Relaxed structures: Y4Sb3Bi

In Y4Sb3Bi, a fraction x of the Sb atoms was replaced by P. Every composition used one cell of 8 atoms with 3 of these sites, and the atoms and the lattice relaxed.

Y4Sb3Bi (Pm-3m), relaxed in r2SCAN (VASP):
{"group": "Pm-3m", "cell": {"a": 6.238}, "sites": [["Bi", "1b", 0.5, 0.5, 0.5], ["Sb", "3d", 0, 0, 0.5], ["Y", "1a", 0, 0, 0], ["Y", "3c", 0, 0.5, 0.5]]}

Y4Sb3Bi (Pm-3m), relaxed in PBEsol (GPAW):
{"group": "Pm-3m", "cell": {"a": 6.14}, "sites": [["Bi", "1b", 0.5, 0.5, 0.5], ["Sb", "3d", 0, 0, 0.5], ["Y", "1a", 0, 0, 0], ["Y", "3c", 0, 0.5, 0.5]]}

Y4Sb2PBi (P4/mmm), relaxed in PBEsol (GPAW):
{"group": "P4/mmm", "cell": {"a": 6.03, "c": 6.03}, "sites": [["Bi", "1d", 0.5, 0.5, 0.5], ["P", "1b", 0, 0, 0.5], ["Sb", "2f", 0, 0.5, 0], ["Y", "1a", 0, 0, 0], ["Y", "1c", 0.5, 0.5, 0], ["Y", "2e", 0, 0.5, 0.5]]}

Y4SbP2Bi (P4/mmm), relaxed in PBEsol (GPAW):
{"group": "P4/mmm", "cell": {"a": 5.908, "c": 5.914}, "sites": [["Bi", "1d", 0.5, 0.5, 0.5], ["P", "2f", 0, 0.5, 0], ["Sb", "1b", 0, 0, 0.5], ["Y", "1a", 0, 0, 0], ["Y", "1c", 0.5, 0.5, 0], ["Y", "2e", 0, 0.5, 0.5]]}

Y4P3Bi (Pm-3m), relaxed in PBEsol (GPAW):
{"group": "Pm-3m", "cell": {"a": 5.781}, "sites": [["Bi", "1b", 0.5, 0.5, 0.5], ["P", "3d", 0, 0, 0.5], ["Y", "1a", 0, 0, 0], ["Y", "3c", 0, 0.5, 0.5]]}
